Computed properties of Cd4Mn2S3Se3 (P3m1)

Cd4Mn2S3Se3 was modelled from Cd4Zn2S3Se3 (P3m1; itself made from CdS by substitution) by replacing Zn by Mn.

How was it computed?
We optimised the atoms and lattice with plane-wave r2SCAN in VASP, keeping the symmetry. We then ran the hybrid PBEsol0 (VASP) on the result.

Computing times, on virtual CPUs of a shared server
Method | k-points | One run
r2SCAN (VASP) | 7×7×1 | not given
r2SCAN (GPAW) | 7×7×1 | 5.3 min on 8 CPUs
revTPSS (VASP) | 7×7×1 | not given
PBEsol0 (VASP) | 4×4×1 | not given
One run is the wall time to compute the 12-atom cell from scratch, at fixed geometry with those k-points, plus any analysis of its bands, orbitals and charges, which differs between methods.

The formation energy's elemental references include antiferromagnetic fcc Mn and the S8 molecule. The spins were started parallel, and another order may lie lower.

Where are the atoms?
data_Cd4Mn2S3Se3
_symmetry_space_group_name_H-M 'P3m1'
_symmetry_Int_Tables_number 156
_cell_length_a 4.2
_cell_length_b 4.2
_cell_length_c 20.49
_cell_angle_alpha 90
_cell_angle_beta 90
_cell_angle_gamma 120
loop_
_atom_site_label
_atom_site_fract_x
_atom_site_fract_y
_atom_site_fract_z
S1 0.6667 0.3333 0.2929
S2 0.6667 0.3333 0.6213
S3 0.6667 0.3333 0.9646
Mn1 0.3333 0.6667 0.9948
Mn2 0.6667 0.3333 0.5034
Se1 0.3333 0.6667 0.1192
Se2 0.3333 0.6667 0.4632
Se3 0.3333 0.6667 0.7912
Cd1 0.6667 0.3333 0.1687
Cd2 0.3333 0.6667 0.3331
Cd3 0.6667 0.3333 0.8403
Cd4 0.3333 0.6667 0.6615

What is known of its stability?
At 0 K, the machine-learned potential PET-OMat-S finds no imaginary vibration in a supercell of 48 atoms.

What does the calculation predict?
Method | Band gap (eV) | Formation energy (eV/atom) | Spin moment per atom (μB) | Volume per atom (Å³)
r2SCAN | 0.69 | −0.836 | 0.83 | 26.08
PBEsol0 | 2.05 | n/a | 0.83 | n/a

In r2SCAN the valence edge is mainly Se p and Mn d; the conduction edge is mainly Cd s and S s. In GPAW, r2SCAN gives a band gap of 0.60 eV. PBEsol in the program GPAW disagrees on the formation energy, giving −0.478 eV/atom. The machine-learned potential PET-OMat-S disagrees on the formation energy, giving −0.571 eV/atom.